Relaxed structures: InGaAlSb3

Films of InGaAlSb3 with (010) faces were cut to different thicknesses. Each has the bulk's composition, and bare surfaces. Indices refer to the conventional cell of the ordered crystal (Imm2). On the tetragonal axes of the simpler crystal in which Al and Ga aren't told apart, (010) is of the type {100}. The in-plane lattice was held at the bulk's, and all atoms relaxed.

The (010) surface of InGaAlSb3 (Imm2), 4.4 Å film, relaxed in PBEsol (VASP):
12
Lattice="18.7124 0 0 0 4.4382 0 0 0 15.2227" pbc="T T F"
Sb 4.671 0 5.787
Sb 16.692 0 6.297
Sb 10.634 0 6.549
In 3.459 2.219 6.957
Ga 9.542 2.219 7.543
Al 15.818 2.219 7.516
Ga 0.186 0 7.679
Al 6.462 0 7.707
In 12.815 0 8.266
Sb 1.277 2.219 8.674
Sb 7.336 2.219 8.926
Sb 14.027 2.219 9.435

The (010) surface of InGaAlSb3 (Imm2), 6.7 Å film, relaxed in PBEsol (VASP):
18
Lattice="18.7124 0 0 0 4.4382 0 0 0 17.4455" pbc="T T F"
Sb 4.902 0 6.242
Sb 10.802 0 6.176
Sb 17.194 0 6.283
In 3.381 2.219 6.942
Ga 9.545 2.219 6.954
Al 15.884 2.219 6.995
Al 5.991 0 8.723
In 12.089 0 8.723
Ga 18.338 0 8.723
Sb 1.188 2.219 8.723
Sb 7.567 2.219 8.723
Sb 13.858 2.219 8.723
In 3.381 2.219 10.504
Ga 9.545 2.219 10.492
Al 15.884 2.219 10.45
Sb 4.902 0 11.203
Sb 17.194 0 11.162
Sb 10.802 0 11.269

The (010) surface of InGaAlSb3 (Imm2), 8.9 Å film, relaxed in PBEsol (VASP):
24
Lattice="18.7124 0 0 0 4.4382 0 0 0 19.6682" pbc="T T F"
Sb 5 0 6.221
Sb 10.735 0 6.173
Sb 17.13 0 6.2
In 3.548 2.219 7.069
Ga 9.581 2.219 7.101
Al 15.925 2.219 7.084
Ga 18.486 0 8.499
Al 6.143 0 8.642
In 12.209 0 8.594
Sb 1.278 2.219 8.693
Sb 13.932 2.219 8.822
Sb 7.664 2.219 8.915
Sb 4.575 0 10.846
Sb 17.021 0 10.754
Sb 10.634 0 10.975
Al 15.499 2.219 11.026
In 2.853 2.219 11.075
Ga 9.13 2.219 11.169
Ga 0.225 0 12.567
Al 6.569 0 12.585
In 12.904 0 12.599
Sb 14.356 2.219 13.447
Sb 1.378 2.219 13.496
Sb 7.774 2.219 13.468
